Relaxed structures: Sn2Ge3Se2Te3

In Sn2Ge3Se2Te3, every Ge atom was replaced by Zn, Cd or Hg. Each began in the structure of Sn2Ge3Se2Te3, and the atoms and the lattice relaxed within its symmetry.

Sn2Ge3Se2Te3 (C2/m), unstable to distortion according to a learned potential, relaxed in r2SCAN (VASP):
{"group": "C2/m", "cell": {"a": 14.16, "b": 4.231, "c": 10.4, "beta": 118.52}, "sites": [["Ge", "2b", 0, 0.5, 0], ["Ge", "4i", 0.0942, 0, 0.3825], ["Se", "4i", 0.1798, 0.5, 0.2879], ["Sn", "4i", 0.2119, 0.5, 0.7873], ["Te", "2d", 0, 0.5, 0.5], ["Te", "4i", 0.0938, 0, 0.8906]]}

Sn2Ge3Se2Te3 (C2/m), unstable to distortion according to a learned potential, relaxed in PBEsol (GPAW):
{"group": "C2/m", "cell": {"a": 13.893, "b": 4.177, "c": 10.245, "beta": 119.22}, "sites": [["Ge", "2b", 0, 0.5, 0], ["Ge", "4i", 0.1064, 0, 0.4027], ["Se", "4i", 0.1864, 0.5, 0.299], ["Sn", "4i", 0.2119, 0.5, 0.7946], ["Te", "2d", 0, 0.5, 0.5], ["Te", "4i", 0.0895, 0, 0.8862]]}

Sn2Zn3Se2Te3 (C2/m), unstable to distortion according to a learned potential, relaxed in r2SCAN (VASP):
{"group": "C2/m", "cell": {"a": 13.649, "b": 4.112, "c": 10.197, "beta": 118.47}, "sites": [["Se", "4i", 0.2041, 0.5, 0.3274], ["Sn", "4i", 0.2126, 0.5, 0.7947], ["Te", "2d", 0, 0.5, 0.5], ["Te", "4i", 0.0754, 0, 0.8854], ["Zn", "2b", 0, 0.5, 0], ["Zn", "4i", 0.1138, 0, 0.4192]]}

Sn2Zn3Se2Te3 (C2/m), unstable to distortion according to a learned potential, relaxed in PBEsol (GPAW):
{"group": "C2/m", "cell": {"a": 13.437, "b": 4.06, "c": 9.988, "beta": 118.48}, "sites": [["Se", "4i", 0.1974, 0.5, 0.3216], ["Sn", "4i", 0.2144, 0.5, 0.7981], ["Te", "2d", 0, 0.5, 0.5], ["Te", "4i", 0.078, 0, 0.8853], ["Zn", "2b", 0, 0.5, 0], ["Zn", "4i", 0.1141, 0, 0.4206]]}

Sn2Cd3Se2Te3 (C2/m), unstable to distortion according to a learned potential, relaxed in r2SCAN (VASP):
{"group": "C2/m", "cell": {"a": 14.088, "b": 4.292, "c": 10.491, "beta": 118.63}, "sites": [["Cd", "2b", 0, 0.5, 0], ["Cd", "4i", 0.1103, 0, 0.4082], ["Se", "4i", 0.2028, 0.5, 0.314], ["Sn", "4i", 0.209, 0.5, 0.7923], ["Te", "2d", 0, 0.5, 0.5], ["Te", "4i", 0.0883, 0, 0.8915]]}

Sn2Cd3Se2Te3 (C2/m), unstable to distortion according to a learned potential, relaxed in PBEsol (GPAW):
{"group": "C2/m", "cell": {"a": 13.836, "b": 4.237, "c": 10.286, "beta": 118.57}, "sites": [["Cd", "2b", 0, 0.5, 0], ["Cd", "4i", 0.111, 0, 0.4108], ["Se", "4i", 0.1985, 0.5, 0.3104], ["Sn", "4i", 0.2106, 0.5, 0.795], ["Te", "2d", 0, 0.5, 0.5], ["Te", "4i", 0.0892, 0, 0.8904]]}

Sn2Hg3Se2Te3 (C2/m), unstable to distortion according to a learned potential, relaxed in r2SCAN (VASP):
{"group": "C2/m", "cell": {"a": 14.15, "b": 4.28, "c": 10.418, "beta": 118.37}, "sites": [["Hg", "2b", 0, 0.5, 0], ["Hg", "4i", 0.1058, 0, 0.4075], ["Se", "4i", 0.203, 0.5, 0.3048], ["Sn", "4i", 0.2108, 0.5, 0.7933], ["Te", "2d", 0, 0.5, 0.5], ["Te", "4i", 0.0986, 0, 0.8996]]}

Sn2Hg3Se2Te3 (C2/m), unstable to distortion according to a learned potential, relaxed in PBEsol (GPAW):
{"group": "C2/m", "cell": {"a": 13.929, "b": 4.243, "c": 10.264, "beta": 118.68}, "sites": [["Hg", "2b", 0, 0.5, 0], ["Hg", "4i", 0.1075, 0, 0.4093], ["Se", "4i", 0.2002, 0.5, 0.3047], ["Sn", "4i", 0.2112, 0.5, 0.7949], ["Te", "2d", 0, 0.5, 0.5], ["Te", "4i", 0.0966, 0, 0.8952]]}

Sn2Cd3Se2Te3 (C2/m), held on the lattice of Sn2Ge3Se2Te3, relaxed in r2SCAN (VASP):
{"group": "C2/m", "cell": {"a": 14.166, "b": 4.23, "c": 10.399, "beta": 118.52}, "sites": [["Cd", "2b", 0, 0.5, 0], ["Cd", "4i", 0.1105, 0, 0.4085], ["Se", "4i", 0.2011, 0.5, 0.3127], ["Sn", "4i", 0.2093, 0.5, 0.7933], ["Te", "2d", 0, 0.5, 0.5], ["Te", "4i", 0.0896, 0, 0.8927]]}

Sn2Cd3Se2Te3 (C2/m), held on the lattice of Sn2Ge3Se2Te3, relaxed in PBEsol (GPAW):
{"group": "C2/m", "cell": {"a": 13.901, "b": 4.177, "c": 10.242, "beta": 119.23}, "sites": [["Cd", "2b", 0, 0.5, 0], ["Cd", "4i", 0.1112, 0, 0.4115], ["Se", "4i", 0.1973, 0.5, 0.3089], ["Sn", "4i", 0.2109, 0.5, 0.7959], ["Te", "2d", 0, 0.5, 0.5], ["Te", "4i", 0.0895, 0, 0.89]]}
